Relaxed structures: SnGe2SeTe2

Films of SnGe2SeTe2 with (010) faces were cut to different thicknesses. Each has the bulk's composition, and bare surfaces. Indices refer to the conventional cell of the ordered crystal (Cm). On the hexagonal axes of the simpler crystal in which Ge and Se aren't told apart, (010) is of the type {11-20}. The in-plane lattice was held at the bulk's, and all atoms relaxed.

SnGe2SeTe2 (Cm), relaxed in PBEsol:
{"group": "Cm", "cell": {"a": 7.369, "b": 4.175, "c": 10.237, "beta": 90.58}, "sites": [["Ge", "2a", 0.1624, 0.5, 0.3093], ["Ge", "2a", 0.4975, 0.5, 0.0208], ["Se", "2a", 0.3662, 0, 0.1605], ["Sn", "2a", 0.3395, 0, 0.6654], ["Te", "2a", 0.0264, 0, 0.4714], ["Te", "2a", 0.192, 0.5, 0.8516]]}

The (010) surface of SnGe2SeTe2 (Cm), 4.2 Å film, relaxed in PBEsol:
12
Lattice="10.2342 0.0063 0 -0.0722 7.3651 0 0 0 15.086" pbc="T T F"
Te 8.673 1.363 6.399
Te 4.841 3.75 6.41
Se 1.602 6.228 6.611
Sn 6.734 6.249 6.777
Ge 3.196 1.33 6.862
Ge 0.102 3.81 6.871
Ge 0.138 0.127 8.215
Ge 3.16 5.012 8.224
Sn 6.77 2.566 8.309
Se 1.638 2.546 8.475
Te 4.877 0.068 8.676
Te 8.636 5.045 8.687

The (010) surface of SnGe2SeTe2 (Cm), 6.3 Å film, relaxed in PBEsol:
18
Lattice="10.2342 0.0063 0 -0.0722 7.3651 0 0 0 17.1721" pbc="T T F"
Sn 6.589 6.092 6.415
Te 8.74 1.537 6.48
Te 4.926 3.88 6.488
Ge 3.057 1.03 6.735
Ge 0.014 3.569 6.819
Se 1.665 6.451 6.755
Te 5.047 0.091 8.586
Ge 0.108 0.195 8.586
Se 1.75 2.538 8.586
Sn 6.768 2.653 8.586
Ge 3.295 5.056 8.586
Te 8.568 5.172 8.586
Ge 3.057 1.03 10.437
Ge 0.014 3.569 10.353
Se 1.665 6.451 10.418
Te 8.74 1.537 10.692
Te 4.926 3.88 10.684
Sn 6.589 6.092 10.758

The (010) surface of SnGe2SeTe2 (Cm), 8.3 Å film, relaxed in PBEsol:
24
Lattice="10.2342 0.0063 0 -0.0722 7.3651 0 0 0 19.2581" pbc="T T F"
Te 4.827 3.859 6.308
Te 8.812 1.402 6.357
Sn 6.627 6.188 6.596
Se 1.663 6.37 6.655
Ge 3.076 1.213 6.878
Ge 0.102 3.653 6.855
Sn 6.742 2.546 8.197
Ge 3.164 4.947 8.243
Ge 0.088 0.076 8.3
Te 4.959 0.114 8.624
Se 1.697 2.615 8.585
Te 8.61 5.112 8.556
Te 4.923 3.797 10.634
Te 8.646 1.429 10.702
Se 1.661 6.297 10.673
Ge 3.2 1.264 11.015
Ge 0.052 3.758 10.959
Sn 6.706 6.228 11.061
Ge 3.04 4.895 12.38
Ge 0.065 7.336 12.403
Se 1.699 2.688 12.603
Sn 6.663 2.506 12.662
Te 8.776 5.085 12.901
Te 4.864 0.176 12.95

The (010) surface of SnGe2SeTe2 (Cm), 10.4 Å film, relaxed in PBEsol:
30
Lattice="10.2342 0.0063 0 -0.0722 7.3651 0 0 0 21.3441" pbc="T T F"
Te 4.83 3.923 6.446
Te 8.803 1.433 6.463
Sn 6.608 6.137 6.482
Ge 2.995 1.167 6.786
Ge 0.147 3.531 6.789
Se 1.655 6.428 6.781
Sn 6.754 2.611 8.397
Ge 0.108 0.138 8.517
Te 4.954 0.143 8.526
Ge 3.202 5.037 8.482
Te 8.677 5.09 8.475
Se 1.706 2.582 8.65
Ge 3.091 1.059 10.672
Te 8.62 1.485 10.672
Ge -0.029 3.594 10.672
Te 4.961 3.842 10.672
Sn 6.694 6.093 10.672
Se 1.669 6.407 10.672
Se 1.706 2.582 12.694
Ge 0.108 0.138 12.827
Te 4.954 0.143 12.819
Sn 6.754 2.611 12.947
Ge 3.202 5.037 12.862
Te 8.677 5.09 12.869
Ge 2.995 1.167 14.558
Ge 0.147 3.531 14.555
Se 1.655 6.428 14.563
Te 8.803 1.433 14.882
Te 4.83 3.923 14.898
Sn 6.608 6.137 14.862
